Crystal record: Hf4CN3 (C2/c)

The starting structure is that of HfN (Fm-3m), with 1/4 of the N replaced by C in one ordered arrangement.

How was it computed?
We optimised the atoms and lattice with plane-wave r2SCAN in VASP, keeping the symmetry. For comparison we relaxed it with the machine-learned potential PET-OMAD-S.

Computing times, on virtual CPUs of a shared Intel Xeon server
Method | k-points | One run
r2SCAN (VASP) | 6×6×6 | not given
r2SCAN (GPAW) | 6×6×6 | 26 min on 8 CPUs
LAK (VASP) | 6×6×6 | not given
PET-OMAD-S | n/a | under 1 s on 1 CPU
One run is the wall time to compute the 16-atom cell from scratch, at fixed geometry with those k-points, plus any analysis of its bands, orbitals and charges, which differs between methods.

The formation energy's elemental references include diamond-cubic C. The density of states is a broadened average over interpolated bands, and can be 20% or more from the value at the Fermi level itself. The k-mesh alone can make changes of about 3% in the density of states, so its trend here is hardly resolved.

Where are the atoms?
The crystal is monoclinic (C2/c). Its primitive cell in extended XYZ format, in Å:
16
Lattice="-3.2136 5.5693 -0.0012 3.2136 5.5693 -0.0012 0 -1.8522 -5.2421" pbc="T T T"
C -0.815 5.106 -1.312
C 0.815 4.18 -3.933
N 0.803 7.899 -1.301
N -0.803 6.973 -3.922
N 0.803 2.313 -1.322
N -2.423 4.18 -3.933
N -0.803 1.387 -3.943
N 2.423 5.106 -1.312
Hf -2.396 4.19 -0.013
Hf 2.396 3.264 -2.634
Hf -0.792 5.086 -5.239
Hf 0.792 4.2 -0.005
Hf -2.396 6.022 -2.611
Hf -0.792 3.274 -2.627
Hf 2.396 5.096 -5.232
Hf 0.792 6.012 -2.618

What does the calculation predict?
Formation energy (eV/atom): r2SCAN gives −1.838, PET-OMAD-S gives −1.761
Volume per atom (Å³): r2SCAN gives 11.73, PET-OMAD-S gives 11.58
Bulk modulus (GPa): PET-OMAD-S gives 256
Density of states within 0.4 eV of E_F (states/eV per atom): r2SCAN gives 0.26

It has no band gap in r2SCAN, and the states at the Fermi level are mainly Hf d.

What is known of its stability?
At 0 K, PET-OMAD-S finds no imaginary vibration at the zone centre.